Relaxed structures: TaNb2WS8

In TaNb2WS8, one S atom in 16 (next to 1 Nb and 2 Ta) was replaced by O, Cl or Br. All runs used one cell of 24 atoms, in which the atoms and the lattice relaxed.

TaNb2WS8 (Pmm2), relaxed in rVV10:
{"group": "Pmm2", "cell": {"a": 3.331, "b": 12.335, "c": 5.785}, "sites": [["Nb", "1c", 0.5, 0, 0.1726], ["Nb", "1d", 0.5, 0.5, 0.8265], ["S", "2g", 0, 0.1276, 0.3396], ["S", "2g", 0, 0.3699, 0.6656], ["S", "2h", 0.5, 0.1248, 0.8284], ["S", "2h", 0.5, 0.3729, 0.1657], ["Ta", "1b", 0, 0.5, 0.339], ["W", "1a", 0, 0, 0.6632]]}

O substituting for S (next to 1 Nb and 2 Ta) in TaNb2WS8 (Pmm2), 1 in 16, relaxed in r2SCAN+D3(BJ):
24
Lattice="-6.534 0 0 3.267 0.0024 5.6661 0 12.274 0.0053" pbc="T T T"
Nb -4.9 6.095 0.878
Nb -1.633 6.06 0.865
S -4.9 1.517 0.971
S -1.633 1.52 0.968
S -4.9 10.746 0.977
S -1.633 10.748 0.977
S -3.272 4.546 1.935
S 0.005 4.546 1.935
S -3.241 7.61 1.934
S -0.026 7.61 1.934
W -3.266 12.27 1.912
W -0.001 12.27 1.912
S -3.269 1.556 3.739
S 0.002 1.556 3.739
S -3.266 10.713 3.744
S -0.001 10.713 3.744
Ta -3.298 6.089 3.887
Ta 0.031 6.089 3.887
O 1.633 5.094 4.62
S -1.633 4.487 4.71
S -1.633 7.698 4.703
S 1.633 7.791 4.72
Nb -1.633 12.271 4.689
Nb 1.633 12.269 4.688

O substituting for S (next to 1 Nb and 2 Ta) in TaNb2WS8 (Pmm2), 1 in 16, relaxed in rVV10:
24
Lattice="-6.6179 0 0 3.309 -0.0002 5.7354 0 12.3378 -0.0003" pbc="T T T"
Nb -4.963 6.126 0.892
Nb -1.654 6.1 0.884
S -4.963 1.544 0.989
S -1.654 1.547 0.986
S -4.963 10.785 0.987
S -1.654 10.787 0.988
S -3.309 4.549 1.937
S 0 4.549 1.937
S -3.281 7.667 1.948
S -0.028 7.667 1.948
W -3.308 12.335 1.934
W -0.001 12.335 1.934
S -3.311 1.58 3.794
S 0.002 1.58 3.794
S -3.308 10.755 3.792
S -0.001 10.755 3.792
Ta -3.352 6.112 3.913
Ta 0.043 6.112 3.913
O 1.654 5.099 4.675
S -1.654 4.497 4.759
S -1.654 7.738 4.758
S 1.654 7.842 4.764
Nb -1.654 12.335 4.75
Nb 1.654 12.334 4.75

Cl substituting for S (next to 1 Nb and 2 Ta) in TaNb2WS8 (Pmm2), 1 in 16, relaxed in r2SCAN+D3(BJ):
24
Lattice="-6.5743 0 0 3.2872 0.0002 5.7037 0 12.2775 0.0004" pbc="T T T"
S -4.931 1.51 0.984
S -1.644 1.51 0.984
Nb -4.931 6.165 0.958
S -4.931 10.757 0.985
S -1.644 10.756 0.983
Nb -1.644 6.151 1.055
S -3.302 4.569 1.908
S 0.015 4.569 1.908
S -3.289 7.742 1.908
S 0.002 7.742 1.908
W -3.287 12.272 1.924
W 0 12.272 1.924
Ta -3.204 6.164 3.746
Ta -0.083 6.164 3.746
S -3.285 1.545 3.768
S -0.002 1.545 3.768
S -3.288 10.722 3.769
S 0.001 10.722 3.769
Cl 1.644 4.542 4.743
S 1.644 7.605 4.747
Nb -1.644 12.271 4.723
Nb 1.644 12.274 4.722
S -1.644 4.583 4.766
S -1.644 7.736 4.753

Cl substituting for S (next to 1 Nb and 2 Ta) in TaNb2WS8 (Pmm2), 1 in 16, relaxed in rVV10:
24
Lattice="-6.6596 0 0 3.3298 -0.0003 5.777 0 12.3558 -0.0005" pbc="T T T"
S -4.995 1.536 0.993
S -1.665 1.537 0.994
Nb -4.995 6.204 0.971
S -4.995 10.811 0.993
S -1.665 10.81 0.991
Nb -1.665 6.189 1.071
S -3.345 4.584 1.934
S 0.015 4.584 1.934
S -3.331 7.805 1.932
S 0.001 7.805 1.932
W -3.329 12.351 1.945
W 0 12.351 1.945
S -3.328 1.568 3.816
S -0.002 1.568 3.816
Ta -3.244 6.203 3.795
Ta -0.086 6.203 3.795
S -3.331 10.779 3.817
S 0.001 10.779 3.817
S -1.665 4.597 4.829
Cl 1.665 4.551 4.807
S 1.665 7.66 4.81
S -1.665 7.799 4.816
Nb -1.665 12.351 4.783
Nb 1.665 12.353 4.783

Br substituting for S (next to 1 Nb and 2 Ta) in TaNb2WS8 (Pmm2), 1 in 16, relaxed in r2SCAN+D3(BJ):
24
Lattice="-6.5937 0 0 3.2968 0.0018 5.7198 0 12.3476 0.0038" pbc="T T T"
S -4.945 1.495 0.984
S -1.648 1.492 0.987
Nb -4.945 6.232 0.963
S -4.945 10.815 0.99
S -1.648 10.815 0.989
Nb -1.648 6.215 1.072
S -3.312 4.637 1.917
S 0.015 4.637 1.917
S -3.303 7.807 1.913
S 0.006 7.807 1.913
W -3.298 12.328 1.93
W 0.001 12.328 1.93
S -3.293 1.527 3.774
S -0.003 1.527 3.774
Ta -3.203 6.229 3.754
Ta -0.094 6.229 3.754
S -3.298 10.783 3.781
S 0.001 10.783 3.781
Nb -1.648 12.328 4.739
Nb 1.648 12.33 4.738
Br 1.648 4.451 4.767
S -1.648 4.651 4.783
S 1.648 7.643 4.762
S -1.648 7.802 4.774

Br substituting for S (next to 1 Nb and 2 Ta) in TaNb2WS8 (Pmm2), 1 in 16, relaxed in rVV10:
24
Lattice="-6.6796 0 0 3.3398 0.0017 5.7938 0 12.427 0.0035" pbc="T T T"
S -5.01 1.522 0.994
S -1.67 1.517 0.997
Nb -5.01 6.272 0.977
S -5.01 10.87 0.999
S -1.67 10.869 0.998
Nb -1.67 6.256 1.089
S -3.355 4.654 1.943
S 0.015 4.654 1.943
S -3.347 7.872 1.937
S 0.007 7.872 1.937
W -3.341 12.408 1.951
W 0.001 12.408 1.951
S -3.336 1.549 3.824
S -0.004 1.549 3.824
Ta -3.243 6.271 3.803
Ta -0.097 6.271 3.803
S -3.341 10.84 3.83
S 0.001 10.84 3.83
Br 1.67 4.456 4.832
S -1.67 4.667 4.846
S 1.67 7.699 4.826
S -1.67 7.867 4.838
Nb -1.67 12.408 4.801
Nb 1.67 12.409 4.8
